Zr2CoGe (Pmc21)

The starting structure is a calculated one from the Open Quantum Materials Database.

Method
r2SCAN: meta-GGA DFT (VASP), gave the structure
HSE06: hybrid DFT (VASP), at the r2SCAN geometry
PBEsol: plane-wave DFT (VASP), relaxed for itself
PET-OMat-S: machine-learned potential, relaxed for itself

Computing times, on virtual CPUs of a shared Intel Xeon server
Method | k-points | One run
r2SCAN (VASP) | 11×8×6 | not given
r2SCAN (GPAW) | 11×8×6 | 7.4 min on 8 CPUs
PBEsol (VASP) | 11×8×6 | not given
MS-B86bl (VASP) | 11×8×6 | not given
HSE06 (VASP) | 10×6×6 | not given
PET-OMat-S | n/a | under 1 s on 1 CPU
One run is the wall time to compute the 8-atom cell from scratch, at fixed geometry with those k-points, plus any analysis of its bands, orbitals and charges, which differs between methods. HSE06 (VASP) takes its exact exchange from every second k-point along each axis.

The properties listed below are for a state with no moment on Co. HSE06 tends to make a metal's bands too wide and its moments too large, so a GGA is often nearer to measurement. The density of states is a broadened average over interpolated bands, and can be 20% or more from the value at the Fermi level itself.

Structure
The crystal is orthorhombic (Pmc21). Its primitive cell in POSCAR format:
Zr2CoGe
1.0
3.8322 0 0
0 5.3758 0
0 0 6.8681
Co Ge Zr
2 2 4
Direct
0 0.401 0.6195
0 0.599 0.1195
0.5 0.1187 0.7096
0.5 0.8813 0.2096
0 0.1373 0.9997
0 0.8627 0.4997
0.5 0.3896 0.3521
0.5 0.6104 0.8521

Properties
Property | Method and value
Formation energy (eV/atom) | r2SCAN gives −0.605, PBEsol gives −0.660, PET-OMat-S gives −0.617
Volume per atom (Å³) | r2SCAN gives 17.69, PBEsol gives 17.22, PET-OMat-S gives 17.84
Bulk modulus (GPa) | PET-OMat-S gives 132
Density of states within 0.4 eV of E_F (states/eV per atom) | r2SCAN gives 0.78, HSE06 gives 0.53, PBEsol gives 0.88

It has no band gap in r2SCAN, and the states at the Fermi level are mainly Co d and Zr d. It has none in HSE06 either.

Stability
At 0 K, PET-OMat-S finds it unstable, with imaginary vibration in a supercell of 64 atoms (down to 44i cm⁻¹).